Relaxed structures from a DFT study of S on O's site in ZrO2 (Pca21)

They can include metastable forms and reference structures, such as a clean host or a free molecule. Learned potentials proposed many of the starting structures, and made any amorphous part.

A periodic cell (O63SZr32), relaxed in r2SCAN:
96
Lattice="10.5722 0 0 5.2861 -10.1442 0 5.2861 0 -10.1948" pbc="T T T"
Zr 13.36 -6.284 -10.19
Zr 18.637 -6.256 -10.189
O 19.879 -9.996 -9.014
O 6.749 -0.212 -8.979
O 14.698 -9.997 -8.938
O 11.953 -5.272 -8.903
O 17.224 -5.245 -8.928
O 14.609 -4.897 -8.913
O 9.26 -4.753 -8.941
O 12.007 -0.19 -8.936
O 16.554 -7.969 -8.374
O 13.918 -7.299 -8.37
O 5.964 -2.858 -8.377
O 11.274 -2.915 -8.371
O 13.922 -2.189 -8.38
O 8.531 -7.12 -8.31
O 8.63 -2.142 -8.316
S 11.034 -8.141 -8.02
Zr 18.35 -8.928 -7.68
Zr 7.689 -3.835 -7.665
Zr 5.142 -1.122 -7.683
Zr 13.242 -9.073 -7.633
Zr 15.695 -6.254 -7.649
Zr 10.296 -5.938 -7.573
Zr 13.072 -3.881 -7.649
Zr 10.469 -1.213 -7.647
O 9.169 -9.942 -6.407
O 6.486 -5.251 -6.37
O 14.426 -4.894 -6.365
O 6.604 -0.277 -6.381
O 11.839 -0.17 -6.399
O 14.53 -9.992 -6.348
O 11.788 -5.215 -6.332
O 9.096 -4.778 -6.324
O 4.592 -2.177 -5.851
O 7.25 -7.957 -5.815
O 15.182 -7.262 -5.819
O 7.217 -2.901 -5.792
O 12.517 -2.86 -5.828
O 9.902 -2.177 -5.788
O 12.635 -8.035 -5.692
O 9.879 -7.118 -5.664
Zr 10.78 -8.91 -5.2
Zr 16.053 -8.965 -5.104
Zr 13.391 -6.265 -5.078
Zr 8.074 -6.248 -5.073
Zr 5.438 -3.876 -5.097
Zr 8.099 -1.202 -5.102
Zr 13.407 -1.165 -5.133
Zr 10.752 -3.857 -5.039
O 9.368 -9.925 -3.866
O 12.006 -0.194 -3.857
O 14.634 -9.954 -3.841
O 6.7 -5.259 -3.806
O 12.02 -5.255 -3.801
O 9.355 -4.868 -3.79
O 14.652 -4.89 -3.812
O 6.696 -0.193 -3.846
O 5.991 -7.982 -3.253
O 11.27 -7.959 -3.28
O 5.996 -2.883 -3.264
O 3.362 -2.184 -3.29
O 8.638 -2.204 -3.273
O 13.933 -7.251 -3.246
O 8.598 -7.233 -3.217
O 11.305 -2.892 -3.244
Zr 7.79 -8.976 -2.577
Zr 13.034 -8.96 -2.605
Zr 10.404 -6.266 -2.558
Zr 5.127 -1.162 -2.596
Zr 10.402 -1.191 -2.596
Zr 5.126 -6.271 -2.541
Zr 7.766 -3.903 -2.548
Zr 13.08 -3.892 -2.539
O 9.162 -9.96 -1.29
O 14.429 -9.978 -1.338
O 6.507 -5.284 -1.264
O 11.78 -5.264 -1.272
O 3.869 -4.908 -1.268
O 9.135 -4.896 -1.253
O 1.25 -0.249 -1.338
O 6.513 -0.198 -1.297
O 7.202 -7.99 -0.714
O 12.51 -7.963 -0.732
O 4.562 -7.284 -0.708
O 9.855 -7.268 -0.718
O 1.949 -2.917 -0.694
O 7.222 -2.912 -0.717
O 4.588 -2.201 -0.745
O 9.866 -2.187 -0.749
Zr 5.42 -9.045 -0.155
Zr 10.752 -8.967 -0.027
Zr 5.454 -3.892 -0.034
Zr 10.706 -3.899 -0.015
Zr 2.825 -1.209 -0.024
Zr 8.082 -1.192 -0.029

A periodic cell (O63SZr32, charge +2), relaxed in r2SCAN:
96
Lattice="10.5722 0 0 5.2861 -10.1442 0 5.2861 0 -10.1948" pbc="T T T"
Zr 16.005 -3.915 -10.184
O 19.952 -9.898 -8.956
O 6.694 -0.243 -8.963
O 14.693 -9.949 -8.885
O 17.295 -5.254 -8.889
O 11.952 -5.179 -8.942
O 14.605 -5.085 -8.898
O 9.251 -4.697 -8.929
O 12.031 -0.168 -8.921
O 13.147 -7.47 -8.476
O 16.531 -7.914 -8.395
S 11.487 -7.779 -8.353
O 8.756 -7.206 -8.36
O 11.268 -2.899 -8.354
O 13.921 -2.201 -8.399
O 5.929 -2.917 -8.339
O 8.595 -2.061 -8.26
Zr 18.351 -8.924 -7.671
Zr 5.093 -1.164 -7.686
Zr 15.814 -6.192 -7.572
Zr 10.236 -5.859 -7.553
Zr 13.076 -3.891 -7.635
Zr 7.7 -3.778 -7.644
Zr 10.497 -1.214 -7.619
Zr 13.177 -9.341 -7.505
O 9.185 -9.91 -6.408
O 14.443 -4.898 -6.358
O 6.534 -0.278 -6.365
O 11.851 -0.156 -6.387
O 14.537 -10.068 -6.269
O 6.504 -5.218 -6.338
O 11.797 -5.228 -6.342
O 9.081 -4.76 -6.288
O 15.1 -7.335 -5.959
O 7.21 -7.9 -5.876
O 4.575 -2.175 -5.853
O 9.875 -7.177 -5.789
O 7.205 -2.883 -5.769
O 12.527 -2.863 -5.833
O 9.916 -2.204 -5.759
O 12.584 -8.069 -5.733
Zr 16.05 -8.968 -5.1
Zr 10.754 -8.91 -5.124
Zr 13.376 -6.293 -5.1
Zr 5.42 -3.849 -5.062
Zr 13.412 -1.168 -5.122
Zr 8.096 -6.26 -5.046
Zr 10.779 -3.859 -5.012
Zr 8.113 -1.256 -5.011
O 12.011 -0.198 -3.852
O 14.661 -9.963 -3.798
O 9.372 -9.946 -3.846
O 6.71 -5.253 -3.812
O 12.033 -5.277 -3.788
O 9.38 -4.893 -3.781
O 14.65 -4.909 -3.814
O 6.713 -0.191 -3.819
O 6.02 -7.954 -3.338
O 11.276 -7.958 -3.264
O 13.954 -7.284 -3.317
O 8.644 -7.25 -3.254
O 6.006 -2.871 -3.255
O 3.376 -2.2 -3.285
O 11.323 -2.907 -3.226
O 8.668 -2.216 -3.244
Zr 7.798 -8.978 -2.59
Zr 13.052 -8.96 -2.584
Zr 5.123 -6.286 -2.57
Zr 7.768 -3.902 -2.562
Zr 5.134 -1.157 -2.564
Zr 10.428 -1.214 -2.577
Zr 10.431 -6.262 -2.527
Zr 13.091 -3.897 -2.527
O 14.43 -10.001 -1.316
O 9.159 -9.946 -1.272
O 6.511 -5.263 -1.293
O 3.889 -4.91 -1.262
O 9.151 -4.858 -1.261
O 1.265 -0.248 -1.339
O 6.518 -0.189 -1.277
O 11.793 -5.268 -1.244
O 7.15 -7.952 -0.846
O 4.531 -7.317 -0.797
O 12.493 -7.94 -0.736
O 9.795 -7.268 -0.679
O 1.954 -2.918 -0.663
O 7.222 -2.885 -0.731
O 4.583 -2.17 -0.713
O 9.893 -2.186 -0.7
Zr 5.42 -9.062 -0.212
Zr 8.012 -6.226 -0.119
Zr 10.749 -8.957 -0.024
Zr 13.378 -6.253 -0.009
Zr 5.459 -3.861 -0.039
Zr 2.826 -1.201 -0.022
Zr 8.087 -1.194 -0.024

A periodic cell (O63SZr32, charge +4), relaxed in r2SCAN:
96
Lattice="10.5722 0 0 5.2861 -10.1442 0 5.2861 0 -10.1948" pbc="T T T"
Zr 15.968 -3.927 -10.181
O 14.775 -10.053 -8.997
O 11.885 -5.324 -8.951
O 6.592 -0.229 -9.046
O 19.938 -9.888 -8.924
O 17.257 -5.261 -8.895
O 14.569 -5.066 -8.903
O 9.203 -4.657 -8.948
O 12.056 -0.171 -8.921
O 16.519 -7.926 -8.4
O 8.771 -7.216 -8.41
O 11.24 -2.953 -8.394
O 13.896 -2.212 -8.398
O 5.907 -2.917 -8.336
O 13.477 -7.446 -8.235
O 8.481 -1.906 -8.177
Zr 13.241 -9.638 -7.739
Zr 18.344 -8.919 -7.664
Zr 13.039 -3.913 -7.666
Zr 7.674 -3.767 -7.654
Zr 5.046 -1.191 -7.661
Zr 15.784 -6.216 -7.567
Zr 10.186 -5.892 -7.608
Zr 10.556 -1.253 -7.606
S 12.046 -7.599 -7.508
O 9.136 -9.944 -6.388
O 6.51 -5.213 -6.368
O 14.453 -4.836 -6.362
O 6.53 -0.24 -6.389
O 11.827 -0.141 -6.382
O 14.538 -10.029 -6.301
O 11.795 -5.207 -6.336
O 9.098 -4.788 -6.326
O 12.498 -7.881 -6.011
O 7.202 -7.893 -5.866
O 9.902 -7.269 -5.923
O 12.494 -2.839 -5.898
O 15.118 -7.248 -5.83
O 7.211 -2.884 -5.77
O 4.573 -2.15 -5.808
O 9.903 -2.201 -5.785
Zr 10.641 -9.011 -5.078
Zr 16.04 -8.94 -5.084
Zr 8.091 -6.256 -5.063
Zr 5.454 -3.834 -5.082
Zr 13.36 -1.187 -5.107
Zr 13.453 -6.112 -5.025
Zr 10.76 -3.858 -5.03
Zr 8.12 -1.246 -5.034
O 6.696 -0.174 -3.856
O 9.341 -9.958 -3.829
O 14.636 -9.953 -3.815
O 6.713 -5.273 -3.831
O 12.035 -5.236 -3.775
O 9.385 -4.916 -3.804
O 14.652 -4.866 -3.805
O 11.999 -0.17 -3.848
O 11.313 -7.929 -3.383
O 8.66 -7.285 -3.292
O 13.948 -7.277 -3.339
O 11.322 -2.876 -3.263
O 3.349 -2.184 -3.262
O 8.659 -2.214 -3.265
O 6.01 -7.971 -3.248
O 6.007 -2.891 -3.249
Zr 7.776 -8.972 -2.554
Zr 13.047 -8.961 -2.596
Zr 5.124 -6.288 -2.552
Zr 7.774 -3.912 -2.572
Zr 5.132 -1.19 -2.567
Zr 10.415 -1.204 -2.586
Zr 10.437 -6.269 -2.542
Zr 13.068 -3.87 -2.501
O 9.16 -9.964 -1.299
O 14.436 -9.979 -1.311
O 6.532 -5.294 -1.305
O 3.877 -4.929 -1.276
O 9.145 -4.883 -1.276
O 1.245 -0.237 -1.345
O 6.527 -0.204 -1.299
O 11.77 -5.264 -1.248
O 12.489 -7.926 -0.79
O 4.565 -7.289 -0.726
O 9.791 -7.293 -0.716
O 1.926 -2.936 -0.657
O 7.21 -2.912 -0.723
O 4.546 -2.218 -0.745
O 9.874 -2.191 -0.717
O 7.154 -8 -0.641
Zr 5.362 -9.076 -0.179
Zr 10.78 -8.965 -0.055
Zr 8.037 -6.242 -0.109
Zr 5.448 -3.902 -0.074
Zr 2.811 -1.231 -0.107
Zr 13.349 -6.235 -0.017
Zr 8.082 -1.212 -0.033

A periodic cell (O63SZr32, charge -2), relaxed in r2SCAN:
96
Lattice="10.5722 0 0 5.2861 -10.1442 0 5.2861 0 -10.1948" pbc="T T T"
Zr 18.687 -6.27 -10.176
Zr 16.02 -3.902 -10.193
Zr 13.37 -6.34 -10.125
Zr 10.765 -3.907 -10.123
O 12.274 -4.892 -9.052
O 19.925 -9.882 -8.999
O 6.665 -0.163 -8.979
O 14.626 -9.972 -8.944
O 17.322 -5.259 -8.908
O 14.763 -4.894 -8.871
O 11.994 -0.202 -8.947
S 11.514 -7.445 -8.835
O 9.361 -4.868 -8.845
O 16.605 -7.989 -8.373
O 6.008 -2.846 -8.373
O 13.945 -2.13 -8.409
O 14.079 -7.295 -8.324
O 8.581 -7.25 -8.315
O 11.274 -2.827 -8.312
O 8.624 -2.159 -8.339
Zr 18.343 -9.001 -7.678
Zr 10.408 -1.154 -7.658
Zr 5.144 -1.088 -7.693
Zr 12.983 -8.987 -7.591
Zr 15.747 -6.275 -7.64
Zr 7.732 -3.847 -7.643
Zr 13.131 -3.814 -7.624
Zr 10.15 -6.27 -7.323
O 9.153 -9.987 -6.392
O 14.488 -9.943 -6.374
O 11.766 -5.239 -6.386
O 14.444 -4.879 -6.353
O 11.831 -0.202 -6.408
O 6.503 -5.249 -6.344
O 6.616 -0.355 -6.349
O 9.084 -4.782 -6.25
O 4.56 -2.212 -5.87
O 7.231 -7.972 -5.827
O 12.564 -7.976 -5.759
O 15.182 -7.232 -5.785
O 7.221 -2.905 -5.785
O 12.507 -2.889 -5.766
O 9.896 -2.159 -5.778
O 9.796 -7.203 -5.548
Zr 10.783 -8.983 -5.186
Zr 16.022 -8.968 -5.143
Zr 13.382 -6.242 -5.115
Zr 5.444 -3.867 -5.099
Zr 10.736 -3.884 -5.075
Zr 8.114 -1.191 -5.098
Zr 13.396 -1.194 -5.111
Zr 8.014 -6.254 -5.002
O 9.36 -9.98 -3.86
O 11.962 -0.222 -3.883
O 14.629 -9.951 -3.843
O 11.993 -5.268 -3.819
O 6.672 -5.239 -3.782
O 9.339 -4.875 -3.765
O 14.628 -4.871 -3.801
O 6.712 -0.182 -3.824
O 5.987 -7.961 -3.344
O 11.268 -7.957 -3.255
O 13.9 -7.242 -3.305
O 5.984 -2.869 -3.283
O 3.348 -2.196 -3.258
O 8.632 -2.218 -3.268
O 8.599 -7.233 -3.203
O 11.288 -2.925 -3.236
Zr 7.789 -8.998 -2.64
Zr 13.026 -8.92 -2.577
Zr 5.114 -6.275 -2.557
Zr 10.386 -1.229 -2.619
Zr 10.391 -6.265 -2.541
Zr 7.752 -3.912 -2.501
Zr 13.069 -3.913 -2.532
Zr 5.135 -1.181 -2.55
O 14.415 -10.017 -1.355
O 1.266 -0.308 -1.368
O 9.154 -9.97 -1.3
O 6.46 -5.281 -1.258
O 11.799 -5.282 -1.263
O 6.496 -0.166 -1.283
O 3.865 -4.908 -1.233
O 9.138 -4.867 -1.23
O 7.238 -8.023 -0.949
O 4.48 -7.372 -0.888
O 7.19 -2.825 -0.781
O 12.502 -7.959 -0.709
O 9.879 -7.265 -0.715
O 1.97 -2.924 -0.69
O 4.592 -2.191 -0.703
O 9.88 -2.186 -0.73
Zr 5.453 -9.068 -0.249
Zr 10.718 -8.964 -0.004
Zr 2.826 -1.197 -0.018
Zr 8.083 -1.18 -0.044

A periodic cell (O63SZr32, charge -4), relaxed in r2SCAN:
96
Lattice="10.5722 0 0 5.2861 -10.1442 0 5.2861 0 -10.1948" pbc="T T T"
Zr 16.022 -3.919 -10.178
Zr 8.108 -1.218 -10.175
Zr 13.353 -6.365 -10.096
Zr 10.758 -3.911 -10.138
O 12.275 -4.887 -9.071
O 19.942 -9.934 -9.01
O 6.671 -0.165 -8.98
O 12 -0.21 -8.954
O 14.627 -9.976 -8.94
O 17.305 -5.31 -8.924
O 14.762 -4.904 -8.857
O 9.339 -4.838 -8.861
S 11.425 -7.425 -8.789
O 8.595 -7.356 -8.495
O 16.573 -8.006 -8.383
O 6.018 -2.858 -8.383
O 13.954 -2.151 -8.416
O 14.054 -7.275 -8.299
O 11.273 -2.827 -8.322
O 8.631 -2.167 -8.322
Zr 18.346 -8.993 -7.697
Zr 5.162 -1.098 -7.687
Zr 12.954 -8.98 -7.579
Zr 15.761 -6.285 -7.633
Zr 7.742 -3.933 -7.607
Zr 13.132 -3.831 -7.626
Zr 10.394 -1.165 -7.635
Zr 10.036 -6.177 -7.304
O 9.163 -9.957 -6.385
O 14.498 -9.906 -6.372
O 11.815 -5.227 -6.392
O 11.843 -0.195 -6.412
O 6.466 -5.192 -6.336
O 14.455 -4.854 -6.346
O 6.636 -0.37 -6.333
O 9.176 -4.553 -6.156
O 7.21 -7.958 -5.88
O 4.563 -2.18 -5.865
O 12.573 -7.976 -5.751
O 15.188 -7.208 -5.773
O 12.52 -2.848 -5.803
O 7.203 -2.878 -5.749
O 9.944 -2.076 -5.729
O 9.869 -7.18 -5.52
Zr 10.795 -8.982 -5.188
Zr 16.037 -8.957 -5.154
Zr 8.068 -6.204 -5.106
Zr 13.373 -6.225 -5.132
Zr 10.787 -3.882 -5.071
Zr 5.438 -3.842 -5.086
Zr 8.134 -1.189 -5.098
Zr 13.396 -1.17 -5.122
O 9.358 -9.981 -3.852
O 11.968 -0.217 -3.882
O 14.633 -9.939 -3.834
O 11.979 -5.29 -3.804
O 6.656 -5.232 -3.801
O 14.605 -4.861 -3.804
O 6.715 -0.19 -3.815
O 9.342 -4.868 -3.727
O 5.988 -7.968 -3.344
O 13.893 -7.241 -3.323
O 5.976 -2.875 -3.252
O 3.346 -2.203 -3.269
O 11.271 -7.973 -3.239
O 8.603 -7.258 -3.218
O 11.308 -2.915 -3.222
O 8.628 -2.221 -3.247
Zr 7.79 -8.987 -2.635
Zr 13.031 -8.92 -2.584
Zr 5.116 -6.272 -2.594
Zr 5.127 -1.179 -2.553
Zr 10.383 -1.225 -2.62
Zr 10.366 -6.282 -2.543
Zr 7.756 -3.943 -2.514
Zr 13.064 -3.918 -2.525
O 14.401 -10.037 -1.354
O 1.258 -0.323 -1.359
O 9.147 -9.986 -1.292
O 6.453 -5.305 -1.263
O 11.78 -5.28 -1.272
O 6.494 -0.19 -1.282
O 3.874 -4.914 -1.243
O 9.117 -4.894 -1.206
O 7.241 -8.04 -0.918
O 4.477 -7.399 -0.945
O 7.193 -2.846 -0.778
O 12.477 -7.972 -0.739
O 9.862 -7.288 -0.706
O 1.979 -2.938 -0.684
O 4.59 -2.199 -0.708
O 9.882 -2.214 -0.742
Zr 5.441 -9.075 -0.246
Zr 10.712 -8.989 -0.008
Zr 13.404 -6.303 -0.006
Zr 8.088 -1.201 -0.04

A periodic cell (O63SZr32, charge -3, atomic moments summing to 0.7 μB), relaxed in r2SCAN:
96
Lattice="10.5722 0 0 5.2861 -10.1442 0 5.2861 0 -10.1948" pbc="T T T"
Zr 18.688 -6.29 -10.19
Zr 16.019 -3.91 -10.188
Zr 13.355 -6.356 -10.106
Zr 10.761 -3.912 -10.127
O 12.278 -4.886 -9.064
O 19.931 -9.912 -9.006
O 6.668 -0.165 -8.981
O 11.994 -0.209 -8.952
O 14.624 -9.974 -8.943
O 17.318 -5.276 -8.913
O 14.766 -4.901 -8.865
S 11.454 -7.436 -8.809
O 9.339 -4.851 -8.843
O 16.586 -8.001 -8.381
O 8.58 -7.314 -8.419
O 6.014 -2.848 -8.379
O 13.95 -2.144 -8.413
O 14.064 -7.283 -8.308
O 11.271 -2.827 -8.317
O 8.626 -2.158 -8.332
Zr 18.345 -9.002 -7.687
Zr 5.152 -1.085 -7.686
Zr 12.958 -8.976 -7.587
Zr 15.756 -6.283 -7.638
Zr 7.734 -3.871 -7.634
Zr 13.129 -3.825 -7.623
Zr 10.402 -1.155 -7.647
Zr 10.064 -6.237 -7.296
O 9.157 -9.973 -6.383
O 14.493 -9.921 -6.376
O 6.499 -5.221 -6.353
O 11.784 -5.234 -6.39
O 14.455 -4.866 -6.351
O 11.836 -0.202 -6.408
O 6.628 -0.366 -6.339
O 9.135 -4.647 -6.199
O 7.224 -7.966 -5.86
O 4.561 -2.199 -5.868
O 12.572 -7.975 -5.752
O 15.189 -7.217 -5.779
O 7.211 -2.888 -5.776
O 12.513 -2.87 -5.784
O 9.92 -2.116 -5.755
O 9.854 -7.191 -5.504
Zr 10.794 -8.989 -5.183
Zr 16.032 -8.961 -5.152
Zr 8.055 -6.236 -5.056
Zr 13.376 -6.232 -5.126
Zr 5.448 -3.858 -5.097
Zr 10.759 -3.882 -5.074
Zr 8.127 -1.186 -5.098
Zr 13.397 -1.183 -5.113
O 9.362 -9.983 -3.853
O 11.966 -0.218 -3.882
O 14.635 -9.945 -3.841
O 11.987 -5.276 -3.812
O 6.669 -5.238 -3.8
O 14.618 -4.864 -3.804
O 6.716 -0.186 -3.817
O 9.344 -4.871 -3.744
O 5.991 -7.962 -3.347
O 13.898 -7.24 -3.316
O 5.982 -2.872 -3.275
O 3.347 -2.2 -3.262
O 8.631 -2.22 -3.259
O 11.271 -7.969 -3.241
O 8.599 -7.243 -3.205
O 11.3 -2.918 -3.23
Zr 7.792 -8.994 -2.636
Zr 13.031 -8.92 -2.579
Zr 5.115 -6.271 -2.578
Zr 5.133 -1.183 -2.551
Zr 10.384 -1.227 -2.619
Zr 10.38 -6.276 -2.539
Zr 7.753 -3.929 -2.508
Zr 13.067 -3.916 -2.528
O 14.408 -10.027 -1.355
O 1.262 -0.315 -1.365
O 9.152 -9.98 -1.296
O 6.455 -5.293 -1.263
O 11.788 -5.281 -1.267
O 6.496 -0.179 -1.282
O 3.868 -4.913 -1.235
O 9.125 -4.883 -1.216
O 7.24 -8.037 -0.93
O 4.476 -7.387 -0.921
O 7.188 -2.835 -0.783
O 12.488 -7.967 -0.726
O 9.868 -7.275 -0.708
O 1.973 -2.929 -0.687
O 4.59 -2.197 -0.704
O 9.879 -2.202 -0.737
Zr 5.447 -9.07 -0.242
Zr 10.713 -8.977 -0.007
Zr 2.823 -1.202 -0.004
Zr 8.085 -1.192 -0.044

A periodic cell (O63SZr32, charge -1, atomic moments summing to 0.7 μB), relaxed in r2SCAN:
96
Lattice="10.5722 0 0 5.2861 -10.1442 0 5.2861 0 -10.1948" pbc="T T T"
Zr 13.356 -6.28 -10.184
Zr 18.643 -6.258 -10.187
O 19.875 -10.008 -9.024
O 9.246 -4.729 -8.954
O 6.749 -0.224 -8.975
O 14.684 -9.99 -8.939
O 11.96 -5.26 -8.895
O 17.218 -5.249 -8.927
O 14.607 -4.893 -8.913
O 11.996 -0.207 -8.931
O 16.544 -7.982 -8.374
O 13.914 -7.286 -8.358
O 5.963 -2.865 -8.367
O 11.273 -2.919 -8.359
O 13.922 -2.192 -8.38
O 8.506 -7.117 -8.311
O 8.623 -2.141 -8.303
S 11.038 -8.126 -8.044
Zr 18.351 -8.926 -7.683
Zr 15.696 -6.257 -7.654
Zr 7.698 -3.85 -7.652
Zr 5.142 -1.119 -7.684
Zr 13.226 -9.061 -7.629
Zr 10.287 -5.949 -7.581
Zr 13.071 -3.877 -7.643
Zr 10.456 -1.209 -7.645
O 14.535 -9.986 -6.351
O 9.175 -9.942 -6.405
O 6.489 -5.266 -6.362
O 14.438 -4.888 -6.369
O 6.602 -0.287 -6.373
O 11.846 -0.176 -6.393
O 11.805 -5.213 -6.325
O 9.103 -4.764 -6.308
O 7.246 -7.96 -5.815
O 15.176 -7.264 -5.824
O 7.211 -2.902 -5.782
O 12.523 -2.86 -5.815
O 4.588 -2.18 -5.847
O 9.909 -2.17 -5.78
O 12.632 -8.046 -5.677
O 9.878 -7.114 -5.645
Zr 10.776 -8.909 -5.196
Zr 16.053 -8.963 -5.11
Zr 13.385 -6.261 -5.093
Zr 8.076 -6.249 -5.073
Zr 5.443 -3.875 -5.098
Zr 8.1 -1.198 -5.106
Zr 13.408 -1.16 -5.132
Zr 10.75 -3.868 -5.045
O 9.364 -9.927 -3.864
O 11.999 -0.198 -3.85
O 14.632 -9.953 -3.842
O 6.696 -5.254 -3.802
O 12.011 -5.264 -3.796
O 9.354 -4.869 -3.782
O 14.639 -4.886 -3.824
O 6.691 -0.195 -3.838
O 5.984 -7.985 -3.257
O 11.258 -7.969 -3.269
O 13.921 -7.247 -3.255
O 5.989 -2.889 -3.254
O 3.357 -2.183 -3.28
O 8.632 -2.202 -3.271
O 8.588 -7.228 -3.204
O 11.297 -2.895 -3.242
Zr 7.783 -8.975 -2.572
Zr 13.033 -8.954 -2.601
Zr 5.117 -6.268 -2.554
Zr 5.125 -1.163 -2.59
Zr 10.399 -1.188 -2.591
Zr 10.398 -6.271 -2.548
Zr 7.765 -3.902 -2.542
Zr 13.069 -3.895 -2.538
O 9.163 -9.965 -1.291
O 14.43 -9.981 -1.337
O 6.507 -5.303 -1.261
O 11.782 -5.272 -1.269
O 3.875 -4.916 -1.283
O 1.26 -0.27 -1.326
O 6.515 -0.203 -1.291
O 9.139 -4.893 -1.25
O 7.203 -7.997 -0.718
O 12.503 -7.963 -0.739
O 4.552 -7.295 -0.735
O 9.853 -7.27 -0.707
O 1.95 -2.925 -0.694
O 7.223 -2.915 -0.719
O 4.591 -2.204 -0.735
O 9.867 -2.193 -0.748
Zr 5.428 -9.041 -0.147
Zr 10.75 -8.971 -0.021
Zr 5.459 -3.904 -0.025
Zr 10.71 -3.901 -0.011
Zr 2.827 -1.216 -0.017
Zr 8.082 -1.192 -0.03

A periodic cell (O63SZr32, charge +1, atomic moments summing to 0.8 μB), relaxed in r2SCAN:
96
Lattice="10.5722 0 0 5.2861 -10.1442 0 5.2861 0 -10.1948" pbc="T T T"
O 19.914 -9.961 -8.993
O 6.736 -0.188 -8.977
O 14.7 -9.988 -8.923
O 11.957 -5.259 -8.902
O 17.245 -5.276 -8.918
O 14.612 -4.911 -8.911
O 9.247 -4.743 -8.949
O 12.012 -0.201 -8.933
O 16.571 -7.952 -8.372
O 13.841 -7.318 -8.354
O 5.957 -2.872 -8.386
O 11.261 -2.932 -8.355
O 13.918 -2.173 -8.38
O 8.641 -7.177 -8.297
O 8.616 -2.128 -8.304
S 10.976 -8.057 -8.111
Zr 18.324 -8.963 -7.662
Zr 7.678 -3.83 -7.667
Zr 5.135 -1.147 -7.678
Zr 13.214 -9.119 -7.612
Zr 15.684 -6.253 -7.638
Zr 10.309 -5.845 -7.559
Zr 13.081 -3.869 -7.642
Zr 10.462 -1.221 -7.641
O 9.182 -9.928 -6.406
O 6.479 -5.253 -6.374
O 14.423 -4.894 -6.363
O 6.579 -0.251 -6.387
O 11.835 -0.168 -6.396
O 14.517 -9.993 -6.345
O 11.797 -5.19 -6.321
O 9.086 -4.754 -6.313
O 4.587 -2.179 -5.857
O 7.244 -7.955 -5.816
O 15.172 -7.266 -5.819
O 7.202 -2.89 -5.802
O 12.517 -2.847 -5.825
O 9.903 -2.165 -5.774
O 12.602 -8.019 -5.749
O 9.89 -7.122 -5.699
Zr 10.768 -8.909 -5.168
Zr 16.05 -8.963 -5.094
Zr 8.08 -6.251 -5.076
Zr 13.385 -6.265 -5.08
Zr 5.435 -3.879 -5.093
Zr 8.093 -1.211 -5.092
Zr 13.411 -1.165 -5.124
Zr 10.755 -3.837 -5.017
O 9.371 -9.93 -3.857
O 12.006 -0.196 -3.858
O 14.632 -9.955 -3.84
O 6.702 -5.265 -3.813
O 12.018 -5.257 -3.797
O 9.357 -4.874 -3.79
O 14.649 -4.892 -3.814
O 6.7 -0.19 -3.845
O 11.275 -7.958 -3.279
O 13.933 -7.259 -3.265
O 6.001 -2.888 -3.261
O 3.366 -2.186 -3.288
O 8.642 -2.211 -3.275
O 5.993 -7.992 -3.245
O 8.61 -7.24 -3.232
O 11.312 -2.896 -3.229
Zr 7.802 -8.983 -2.583
Zr 13.036 -8.961 -2.598
Zr 5.128 -6.272 -2.553
Zr 10.408 -6.264 -2.553
Zr 7.769 -3.913 -2.551
Zr 5.133 -1.168 -2.587
Zr 10.402 -1.199 -2.603
Zr 13.088 -3.893 -2.537
O 9.165 -9.96 -1.282
O 14.432 -9.991 -1.339
O 6.514 -5.287 -1.265
O 11.796 -5.276 -1.269
O 3.88 -4.912 -1.273
O 9.144 -4.897 -1.255
O 1.264 -0.266 -1.347
O 6.52 -0.199 -1.293
O 7.195 -7.991 -0.723
O 12.512 -7.965 -0.724
O 4.55 -7.293 -0.738
O 9.851 -7.271 -0.707
O 1.958 -2.925 -0.683
O 7.224 -2.906 -0.716
O 4.589 -2.197 -0.738
O 9.873 -2.192 -0.742
Zr 5.425 -9.057 -0.208
Zr 10.751 -8.972 -0.028
Zr 8.072 -6.285 -0.003
Zr 13.362 -6.253 -0.018
Zr 5.459 -3.887 -0.043
Zr 10.715 -3.91 -0.021
Zr 2.828 -1.211 -0.019
Zr 8.089 -1.2 -0.032
